Computed properties of BaPtAuIn (R3m)

BaPtAuIn was built from SrPtAuIn (R3m) by replacing Sr by Ba.

Our DFT code relaxed the cell in r2SCAN, with our DFT code's soft PAW datasets, plane waves to 500 eV, Gaussian smearing of 0.1 eV. A copy was also relaxed with PBEsol (our DFT code).

Computing times, on virtual CPUs of a shared AMD EPYC server
Method | k-points | One run
r2SCAN (our DFT code) | 11×11×11 | 1.8 min on 1 CPU
PBEsol (our DFT code) | 11×11×11 | 82 s on 1 CPU
r2SCAN+SOC (our DFT code) | 11×11×11 | 1.8 min on 2 CPUs
r2SCAN-L (VASP) | 11×11×11 | not given
HSE06 (our DFT code) | 9×9×9 | 50 s on 8 CPUs
One run is the wall time to compute the 4-atom cell from scratch, at fixed geometry with those k-points, plus any analysis of its bands, orbitals and charges, which differs between methods.

The plasma energy is the unscreened one, from the bands' slopes on the Fermi surface, which was sampled on a fine grid of its own, and not on the k-mesh. It is not the plasmon's energy, which is shifted by transitions between bands. Among metals that have been measured, Drude fits to optical data mostly come within 10% of such values for simple and noble metals. They are up to about 40% lower for transition metals and their compounds, and lower still for strongly correlated ones. The mean over directions is a root mean square, and can be far from the value in any one direction: here the values in the basal plane and along c differ by a factor of up to 2.3. Spin-orbit coupling can matter with Au and Pt: in tests on metals with 5d elements, it lowered the plasma energy by 5% typically and 17% at most. The resistivity is only the part that phonons cause in a perfect, ordered crystal, by the Boltzmann equation with harmonic phonons and no thermal expansion. In tests, half of 74 compounds measured 1.1 to 2 times r2SCAN's value, or 1.2 to 2.1 times PBEsol's, in part from their defects. A quarter measured more, carbides often several times as much, and a few about a third less than was computed. Spin-orbit coupling is left out, and can matter with Au or Pt: in tests with Ta, W, Re, Ir and Pt, leaving it out put the resistivity 4 to 36% low. The mean over directions is the inverse of the mean conductivity, and is near a polycrystal's value.

The crystal is trigonal (R3m). Its primitive cell in JSON:
{"lattice_angstrom": [[4.707, 0.0, 0.0], [-2.3535, -4.0764, 0.0], [0.0, 2.7176, -5.57]], "species": ["Ba", "In", "Pt", "Au"], "fractional": [[0.0006, 0.0012, 0.0017], [0.5135, 0.0271, 0.5406], [0.1982, 0.3963, 0.5945], [0.7987, 0.5974, 0.3961]]}

At 0 K, r2SCAN finds no imaginary vibration in a supercell of 256 atoms.

Property | r2SCAN | PBEsol
Formation energy (eV/atom) | −0.723 | −0.601
Volume per atom (Å³) | 26.72 | 25.84
Resistivity from phonons at 300 K (mean over directions), in μΩ cm | 21.5 | 22.3
Drude plasma energy (mean over directions), in eV | 5.04 | 5.01

It has no band gap in r2SCAN. It has none in HSE06 either.